Relaxed structures: LaMn2Ge2

Films of LaMn2Ge2 with (101) faces were cut to different thicknesses. Each has the bulk's composition, and bare surfaces. Indices refer to the conventional cell of the ordered crystal (I4/mmm). The in-plane lattice was held at the bulk's, and all atoms relaxed.

The (101) surface of LaMn2Ge2 (I4/mmm), 3.8 Å film, spin-polarized, relaxed in PBEsol (GPAW):
5
Lattice="4.0055 0 0 -2.0028 5.8084 0 0 0 15.8059" pbc="T T F"
Ge 0 5.316 6.464
Mn 2.003 4.138 7.015
La 0 1.382 7.903
Mn 0 4.434 8.79
Ge 2.003 3.255 9.342

The (101) surface of LaMn2Ge2 (I4/mmm), 7.5 Å film, spin-polarized, relaxed in PBEsol (GPAW):
10
Lattice="4.0055 0 0 -2.0028 5.8084 0 0 0 19.5666" pbc="T T F"
Ge 0 5.248 6.603
Mn 2.003 4.243 7.312
La 0 1.549 7.722
Mn 0 4.591 9.006
Ge 2.003 3.276 9.47
Ge 2.003 0.869 10.096
Mn 2.003 5.362 10.561
La 0 2.597 11.845
Mn 0 5.711 12.254
Ge 2.003 4.706 12.963

The (101) surface of LaMn2Ge2 (I4/mmm), 11.3 Å film, spin-polarized, relaxed in PBEsol (GPAW):
15
Lattice="4.0055 0 0 -2.0028 5.8084 0 0 0 23.3273" pbc="T T F"
Ge 0 5.264 6.516
Mn 2.003 4.191 7.177
La 0 1.45 7.764
Mn 0 4.616 8.904
Ge 2.003 3.316 9.384
Ge 2.003 0.788 10.235
Mn 2.003 5.33 10.717
La 0 2.764 11.664
Mn 2.003 0.197 12.611
Ge 2.003 4.739 13.092
Ge 2.003 2.211 13.943
Mn 0 0.911 14.423
La 0 4.077 15.564
Mn 2.003 1.336 16.15
Ge 0 0.263 16.811
